Relaxed structures: Mg2AuAg

In Mg2AuAg, every Ag atom was replaced by Cu, Rh or In. Each began in the structure of Mg2AuAg, and the atoms and the lattice relaxed within its symmetry.

Mg2AuAg (Fm-3m), relaxed in r2SCAN-L (VASP):
{"group": "Fm-3m", "cell": {"a": 6.575}, "sites": [["Ag", "4a", 0, 0, 0], ["Au", "4b", 0, 0, 0.5], ["Mg", "8c", 0.25, 0.25, 0.25]]}

Mg2AuCu (Fm-3m), relaxed in PBEsol (our DFT code):
{"group": "Fm-3m", "cell": {"a": 6.373}, "sites": [["Au", "4b", 0, 0, 0.5], ["Cu", "4a", 0, 0, 0], ["Mg", "8c", 0.25, 0.25, 0.25]]}

Mg2AuCu (Fm-3m), relaxed in LDA (VASP):
{"group": "Fm-3m", "cell": {"a": 6.298}, "sites": [["Au", "4b", 0, 0, 0.5], ["Cu", "4a", 0, 0, 0], ["Mg", "8c", 0.25, 0.25, 0.25]]}

Mg2AuCu (Fm-3m), relaxed in r2SCAN-L (VASP):
{"group": "Fm-3m", "cell": {"a": 6.406}, "sites": [["Au", "4b", 0, 0, 0.5], ["Cu", "4a", 0, 0, 0], ["Mg", "8c", 0.25, 0.25, 0.25]]}

Mg2AuCu (Fm-3m), relaxed in r2SCAN+SOC (our DFT code):
{"group": "Fm-3m", "cell": {"a": 6.381}, "sites": [["Au", "4b", 0, 0, 0.5], ["Cu", "4a", 0, 0, 0], ["Mg", "8c", 0.25, 0.25, 0.25]]}

Mg2AuRh (Fm-3m), relaxed in LDA (VASP):
{"group": "Fm-3m", "cell": {"a": 6.242}, "sites": [["Au", "4b", 0, 0, 0.5], ["Mg", "8c", 0.25, 0.25, 0.25], ["Rh", "4a", 0, 0, 0]]}

Mg2AuRh (Fm-3m), relaxed in r2SCAN-L (VASP):
{"group": "Fm-3m", "cell": {"a": 6.35}, "sites": [["Au", "4b", 0, 0, 0.5], ["Mg", "8c", 0.25, 0.25, 0.25], ["Rh", "4a", 0, 0, 0]]}

Mg2AuIn (Fm-3m), unstable to distortion according to a learned potential, relaxed in PBEsol (our DFT code):
{"group": "Fm-3m", "cell": {"a": 6.77}, "sites": [["Au", "4b", 0, 0, 0.5], ["In", "4a", 0, 0, 0], ["Mg", "8c", 0.25, 0.25, 0.25]]}

Mg2AuIn (Fm-3m), unstable to distortion according to a learned potential, relaxed in LDA (VASP):
{"group": "Fm-3m", "cell": {"a": 6.686}, "sites": [["Au", "4b", 0, 0, 0.5], ["In", "4a", 0, 0, 0], ["Mg", "8c", 0.25, 0.25, 0.25]]}

Mg2AuIn (Fm-3m), unstable to distortion according to a learned potential, relaxed in r2SCAN-L (VASP):
{"group": "Fm-3m", "cell": {"a": 6.814}, "sites": [["Au", "4b", 0, 0, 0.5], ["In", "4a", 0, 0, 0], ["Mg", "8c", 0.25, 0.25, 0.25]]}

Mg2AuIn (Fm-3m), unstable to distortion according to a learned potential, relaxed in r2SCAN+SOC (our DFT code):
{"group": "Fm-3m", "cell": {"a": 6.78}, "sites": [["Au", "4b", 0, 0, 0.5], ["In", "4a", 0, 0, 0], ["Mg", "8c", 0.25, 0.25, 0.25]]}

Mg2AuRh (Fm-3m), held on the lattice of Mg2AuAg, relaxed in r2SCAN (our DFT code):
{"group": "Fm-3m", "cell": {"a": 6.559}, "sites": [["Au", "4b", 0, 0, 0.5], ["Mg", "8c", 0.25, 0.25, 0.25], ["Rh", "4a", 0, 0, 0]]}

Mg2AuRh (Fm-3m), held on the lattice of Mg2AuAg, relaxed in PBEsol (our DFT code):
{"group": "Fm-3m", "cell": {"a": 6.529}, "sites": [["Au", "4b", 0, 0, 0.5], ["Mg", "8c", 0.25, 0.25, 0.25], ["Rh", "4a", 0, 0, 0]]}

Mg2AuRh (Fm-3m), held on the lattice of Mg2AuAg, relaxed in LDA (VASP):
{"group": "Fm-3m", "cell": {"a": 6.449}, "sites": [["Au", "4b", 0, 0, 0.5], ["Mg", "8c", 0.25, 0.25, 0.25], ["Rh", "4a", 0, 0, 0]]}

Mg2AuRh (Fm-3m), held on the lattice of Mg2AuAg, relaxed in r2SCAN-L (VASP):
{"group": "Fm-3m", "cell": {"a": 6.575}, "sites": [["Au", "4b", 0, 0, 0.5], ["Mg", "8c", 0.25, 0.25, 0.25], ["Rh", "4a", 0, 0, 0]]}

Mg2AuRh (Fm-3m), held on the lattice of Mg2AuAg, relaxed in r2SCAN+SOC (our DFT code):
{"group": "Fm-3m", "cell": {"a": 6.548}, "sites": [["Au", "4b", 0, 0, 0.5], ["Mg", "8c", 0.25, 0.25, 0.25], ["Rh", "4a", 0, 0, 0]]}
